Crystal record: TaNb2Mo3 (Cmmm)

The starting structure is that of NbMo (Cmmm), with 1/3 of the Nb replaced by Ta in one ordered arrangement.

Structure relaxed by r2SCAN in our DFT code. Relaxed separately: the hybrid HSE06 (our DFT code).

Computing times, on virtual CPUs of a shared AMD EPYC server
Method | k-points | One run
r2SCAN (our DFT code) | 15×15×3 | 65 s on 1 CPU
mBEEF (VASP) | 15×15×3 | not given
r2SCAN+D3(BJ)+SOC (our DFT code) | 15×15×3 | 2 min on 6 CPUs
HSE06 (our DFT code) | 12×12×3 | 46 s on 6 CPUs
HSEsol (our DFT code) | 12×12×3 | 47 s on 6 CPUs
One run is the wall time to compute the 6-atom cell from scratch, at fixed geometry with those k-points, plus any analysis of its bands, orbitals and charges, which differs between methods.

The plasma energy is the unscreened one, from the bands' slopes on the Fermi surface, which was sampled on a fine grid of its own, and not on the k-mesh. It is not the plasmon's energy, which is shifted by transitions between bands. Among metals that have been measured, Drude fits to optical data mostly come within 10% of such values for simple and noble metals. They are up to about 40% lower for transition metals and their compounds, and lower still for strongly correlated ones. The mean over directions is a root mean square. Spin-orbit coupling can matter with Ta: in tests on metals with 5d elements, it lowered the plasma energy by 5% typically and 17% at most. The resistivity is only the part that phonons cause in a perfect, ordered crystal, by the Boltzmann equation with harmonic phonons and no thermal expansion. In tests, half of 74 compounds measured 1.1 to 2 times r2SCAN's value, or 1.2 to 2.1 times PBEsol's, in part from their defects. A quarter measured more, carbides often several times as much, and a few about a third less than was computed. Spin-orbit coupling is left out, and can matter with Ta: in tests with Ta, W, Re, Ir and Pt, leaving it out put the resistivity 4 to 36% low. The mean over directions is the inverse of the mean conductivity, and is near a polycrystal's value. HSE06 tends to make a metal's bands too wide and its moments too large, so a GGA is often nearer to measurement.

The crystal is orthorhombic (Cmmm). Its primitive cell in fractional coordinates:
a, b, c = 2.821, 2.821, 13.417 Å; α, β, γ = 90°, 90°, 110.51°
Nb 0.5 0.5 0.8331
Nb 0.5 0.5 0.1669
Mo 0 0 0.3339
Mo 0 0 0.6661
Mo 0 0 0
Ta 0.5 0.5 0.5

At 0 K, r2SCAN finds no imaginary vibration in a supercell of 300 atoms.

Method | Formation energy (eV/atom) | Volume per atom (Å³) | Resistivity from phonons at 300 K (mean over directions), in μΩ cm | Drude plasma energy (mean over directions), in eV
r2SCAN | −0.092 | 16.67 | 6.2 | 7.69
HSE06 | −0.093 | 16.50 | n/a | n/a

It has no band gap in r2SCAN, and the states at the Fermi level are mainly Mo d and Nb d. It has none in HSE06 or HSEsol either.